Relaxed structures: WMoSe4

One point defect at a time was put into WMoSe4: Se vacancy (site 3 of 4); Mo vacancy; W-on-Mo antisite. The perfect cell has 24 atoms. Its lattice was held, and the atoms relaxed.

WMoSe4 (R3m), relaxed in r2SCAN+rVV10:
{"group": "R3m", "cell": {"a": 3.305, "c": 39.35}, "sites": [["Mo", "3a", 0, 0, 0.6666], ["Se", "3a", 0, 0, 0.2911], ["Se", "3a", 0, 0, 0.3753], ["Se", "3a", 0, 0, 0.7911], ["Se", "3a", 0, 0, 0.8756], ["W", "3a", 0, 0, 0.1666]]}

WMoSe4 (R3m), relaxed in rVV10:
{"group": "R3m", "cell": {"a": 3.357, "c": 39.345}, "sites": [["Mo", "3a", 0, 0, 0.3334], ["Se", "3a", 0, 0, 0.1236], ["Se", "3a", 0, 0, 0.2097], ["Se", "3a", 0, 0, 0.6239], ["Se", "3a", 0, 0, 0.7096], ["W", "3a", 0, 0, 0.8334]]}

A neutral Se vacancy (site 3 of 4) in WMoSe4 (R3m), 24-atom cell, relaxed in r2SCAN+rVV10:
{"group": "R3m", "cell": {"a": 6.61, "c": 39.35}, "sites": [["Mo", "3a", 0, 0, 0.3341], ["Mo", "9b", 0.0083, 0.5042, 0.3339], ["Se", "3a", 0, 0, 0.1238], ["Se", "3a", 0, 0, 0.2083], ["Se", "3a", 0, 0, 0.6251], ["Se", "9b", 0.0003, 0.5001, 0.2083], ["Se", "9b", 0.0057, 0.5029, 0.6256], ["Se", "9b", 0.167, 0.3341, 0.4571], ["Se", "9b", 0.1673, 0.3345, 0.0427], ["W", "3a", 0, 0, 0.8328], ["W", "9b", 0.1668, 0.3336, 0.166]]}

A neutral Se vacancy (site 3 of 4) in WMoSe4 (R3m), 24-atom cell, relaxed in rVV10:
{"group": "R3m", "cell": {"a": 6.715, "c": 39.345}, "sites": [["Mo", "3a", 0, 0, 0.6658], ["Mo", "9b", 0.1711, 0.3423, 0.9994], ["Se", "3a", 0, 0, 0.3757], ["Se", "3a", 0, 0, 0.7909], ["Se", "3a", 0, 0, 0.8769], ["Se", "9b", 0.0009, 0.5004, 0.877], ["Se", "9b", 0.0009, 0.5005, 0.2899], ["Se", "9b", 0.1668, 0.3336, 0.1241], ["Se", "9b", 0.1694, 0.3387, 0.7084], ["W", "3a", 0, 0, 0.1671], ["W", "9b", 0.0003, 0.5002, 0.1673]]}

A neutral Mo vacancy in WMoSe4 (R3m), 24-atom cell, relaxed in r2SCAN+rVV10:
{"group": "R3m", "cell": {"a": 6.61, "c": 39.35}, "sites": [["Mo", "9b", 0.167, 0.3341, 0.1671], ["Se", "3a", 0, 0, 0.1252], ["Se", "3a", 0, 0, 0.2091], ["Se", "3a", 0, 0, 0.6242], ["Se", "3a", 0, 0, 0.7088], ["Se", "9b", 0.0001, 0.5, 0.7089], ["Se", "9b", 0.1668, 0.3335, 0.9576], ["Se", "9b", 0.1681, 0.3362, 0.4587], ["Se", "9b", 0.17, 0.34, 0.5414], ["W", "3a", 0, 0, 0.3333], ["W", "9b", 0.0001, 0.5001, 0.3332]]}

A neutral Mo vacancy in WMoSe4 (R3m), 24-atom cell, relaxed in rVV10:
{"group": "R3m", "cell": {"a": 6.715, "c": 39.345}, "sites": [["Mo", "9b", 0.1667, 0.3334, 0.9996], ["Se", "3a", 0, 0, 0.2902], ["Se", "3a", 0, 0, 0.3757], ["Se", "3a", 0, 0, 0.7903], ["Se", "3a", 0, 0, 0.8766], ["Se", "9b", 0.0003, 0.5001, 0.8764], ["Se", "9b", 0.0038, 0.5019, 0.3754], ["Se", "9b", 0.0072, 0.5036, 0.2913], ["Se", "9b", 0.1667, 0.3334, 0.1236], ["W", "3a", 0, 0, 0.1666], ["W", "9b", 0.1667, 0.3335, 0.5001]]}

A neutral W-on-Mo antisite in WMoSe4 (R3m), 24-atom cell, relaxed in r2SCAN+rVV10:
{"group": "R3m", "cell": {"a": 6.61, "c": 39.35}, "sites": [["Mo", "9b", 0.001, 0.5005, 0.8334], ["Se", "3a", 0, 0, 0.1245], ["Se", "3a", 0, 0, 0.2089], ["Se", "3a", 0, 0, 0.6244], ["Se", "3a", 0, 0, 0.709], ["Se", "9b", 0, 0.5, 0.709], ["Se", "9b", 0, 0.5, 0.6244], ["Se", "9b", 0.1668, 0.3335, 0.5422], ["Se", "9b", 0.1668, 0.3336, 0.458], ["W", "3a", 0, 0, 0.3334], ["W", "3a", 0, 0, 0.8334], ["W", "9b", 0, 0.5, 0.3334]]}

A neutral W-on-Mo antisite in WMoSe4 (R3m), 24-atom cell, relaxed in rVV10:
{"group": "R3m", "cell": {"a": 6.715, "c": 39.345}, "sites": [["Mo", "9b", 0.1672, 0.3344, 0.9999], ["Se", "3a", 0, 0, 0.2903], ["Se", "3a", 0, 0, 0.3762], ["Se", "3a", 0, 0, 0.7902], ["Se", "3a", 0, 0, 0.8763], ["Se", "9b", 0.0001, 0.5, 0.2904], ["Se", "9b", 0.0001, 0.5001, 0.3761], ["Se", "9b", 0.1667, 0.3333, 0.1236], ["Se", "9b", 0.1667, 0.3333, 0.2097], ["W", "3a", 0, 0, 0.1666], ["W", "3a", 0, 0, 0.6666], ["W", "9b", 0.1667, 0.3333, 0.4999]]}
